Relaxed structures: CuGaTe2

In CuGaTe2, a fraction x of the Ga atoms was replaced by Al. Every composition used one cell of 16 atoms with 4 of these sites, and the atoms and the lattice relaxed.

CuGaTe2 (Fdd2), relaxed in r2SCAN (VASP):
{"group": "Fdd2", "cell": {"a": 8.534, "b": 8.538, "c": 12.007}, "sites": [["Cu", "8a", 0, 0, 0.2499], ["Ga", "8a", 0, 0, 0.75], ["Te", "16b", 0.0055, 0.2445, 0.375]]}

CuGaTe2 (Fdd2), relaxed in PBEsol (VASP):
{"group": "Fdd2", "cell": {"a": 8.471, "b": 8.476, "c": 11.945}, "sites": [["Cu", "8a", 0, 0, 0.2501], ["Ga", "8a", 0, 0, 0.7499], ["Te", "16b", 0.0072, 0.243, 0.375]]}

Cu4AlGa3Te8 (C2), relaxed in PBEsol (VASP):
{"group": "C2", "cell": {"a": 8.477, "b": 11.945, "c": 8.482, "beta": 90.0}, "sites": [["Al", "2b", 0, 0.5001, 0.5], ["Cu", "2a", 0, 0.4994, 0], ["Cu", "2b", 0, 0.0007, 0.5], ["Cu", "4c", 0.2499, 0.75, 0.75], ["Ga", "2a", 0, 0.9999, 0], ["Ga", "4c", 0.2493, 0.25, 0.7507], ["Te", "4c", 0.0063, 0.6247, 0.7567], ["Te", "4c", 0.0076, 0.125, 0.2569], ["Te", "4c", 0.2428, 0.375, 0.0074], ["Te", "4c", 0.2434, 0.8752, 0.5063]]}

Cu2AlGaTe4 (C2), relaxed in r2SCAN (VASP):
{"group": "C2", "cell": {"a": 8.541, "b": 12.002, "c": 6.041, "beta": 134.99}, "sites": [["Al", "2a", 0, 0.5001, 0], ["Cu", "2a", 0, 0.9999, 0], ["Cu", "2b", 0, 0.7499, 0.5], ["Ga", "2b", 0, 0.2501, 0.5], ["Te", "4c", 0.2404, 0.8754, 0.9898], ["Te", "4c", 0.2495, 0.6246, 0.5092]]}

Cu2AlGaTe4 (C2), relaxed in PBEsol (VASP):
{"group": "C2", "cell": {"a": 8.482, "b": 11.944, "c": 5.999, "beta": 134.98}, "sites": [["Al", "2a", 0, 0.5, 0], ["Cu", "2a", 0, 0, 0], ["Cu", "2b", 0, 0.75, 0.5], ["Ga", "2b", 0, 0.25, 0.5], ["Te", "4c", 0.2367, 0.8752, 0.9867], ["Te", "4c", 0.2498, 0.6247, 0.5131]]}

Cu4Al3GaTe8 (C2), relaxed in PBEsol (VASP):
{"group": "C2", "cell": {"a": 8.484, "b": 11.943, "c": 8.49, "beta": 90.0}, "sites": [["Al", "2b", 0, 0.9999, 0.5], ["Al", "4c", 0.2496, 0.25, 0.7503], ["Cu", "2a", 0, 0.0007, 0], ["Cu", "2b", 0, 0.4992, 0.5], ["Cu", "4c", 0.25, 0.75, 0.7503], ["Ga", "2a", 0, 0.5001, 0], ["Te", "4c", 0.0058, 0.8751, 0.7563], ["Te", "4c", 0.0069, 0.3747, 0.2565], ["Te", "4c", 0.2433, 0.1253, 0.0067], ["Te", "4c", 0.2438, 0.625, 0.506]]}

CuAlTe2 (Fdd2), relaxed in r2SCAN (VASP):
{"group": "Fdd2", "cell": {"a": 8.546, "b": 8.55, "c": 11.997}, "sites": [["Al", "8a", 0, 0, 0.7501], ["Cu", "8a", 0, 0, 0.2499], ["Te", "16b", 0.004, 0.2459, 0.375]]}

CuAlTe2 (Fdd2), relaxed in PBEsol (VASP):
{"group": "Fdd2", "cell": {"a": 8.488, "b": 8.493, "c": 11.944}, "sites": [["Al", "8a", 0, 0, 0.75], ["Cu", "8a", 0, 0, 0.25], ["Te", "16b", 0.0062, 0.2439, 0.375]]}
